Computed properties of Mg3Ga3Si2SbO14 (P321)

Mg3Ga3Si2SbO14 was built from Ca3Ga3Si2SbO14 (P321) by replacing Ca by Mg.

Structure relaxed by HSE06 in the program VASP. Relaxed separately: r2SCAN (VASP) and the machine-learned potential MACE-MPA-0+D3(BJ).

Computing times, on virtual CPUs of a shared Intel Xeon server
Method | k-points | One run
HSE06 (VASP) | 2×2×3 | 5 min on 16 CPUs
r2SCAN (VASP) | 3×3×5 | 4.9 min on 2 CPUs
TM (VASP) | 3×3×5 | 8.4 min on 1 CPU
revTPSS (VASP) | 3×3×5 | 9.3 min on 1 CPU
M06-2X (VASP) | 2×2×3 | 4.3 min on 12 CPUs
MACE-MPA-0+D3(BJ) | n/a | 1.3 s on 1 CPU
One run is the wall time to compute the 23-atom cell from scratch, at fixed geometry with those k-points, plus any analysis of its bands, orbitals and charges, which differs between methods. Semilocal runs correct the energies, forces and stresses of HSE06 (VASP) for a coarse k-mesh, and a single run's time leaves them out.

A machine-learned potential finds that this structure, once disturbed, distorts and gains at least 21 meV per atom. Spin-orbit coupling is left out of the properties listed below, though the crystal holds Sb. The HSE06 k-mesh is coarse, which can put its gap about 0.05 eV off.

Property | HSE06 | r2SCAN | MACE-MPA-0+D3(BJ)
Band gap (eV) | 4.71 | 3.61 | n/a
Formation energy (eV/atom) | −2.351 | −2.487 | −2.464
Volume per atom (Å³) | 11.11 | 11.07 | 11.14
Harmonic-mean electron mass (m_e) | 0.383 | 0.391 | n/a

In HSE06 the gap is indirect. M06-2X typically makes a semiconductor's gap 2.3 eV too wide. The hybrid M06-2X in the program VASP disagrees on the band gap, giving 8.13 eV.

At 0 K, MACE-MPA-0+D3(BJ) finds it unstable, with imaginary vibration at the zone centre (down to 136i cm⁻¹).

data_Mg3Ga3Si2SbO14
_symmetry_space_group_name_H-M 'P321'
_symmetry_Int_Tables_number 150
_cell_length_a 7.821
_cell_length_b 7.821
_cell_length_c 4.823
_cell_angle_alpha 90
_cell_angle_beta 90
_cell_angle_gamma 120
loop_
_atom_site_label
_atom_site_fract_x
_atom_site_fract_y
_atom_site_fract_z
O1 0.6667 0.3333 0.2531
O2 0.233 0.0783 0.239
O3 0.1311 0.6418 0.2764
Si1 0.3333 0.6667 0.4183
Mg1 0 0.4143 0
Ga1 0 0.7336 0.5
Sb1 0 0 0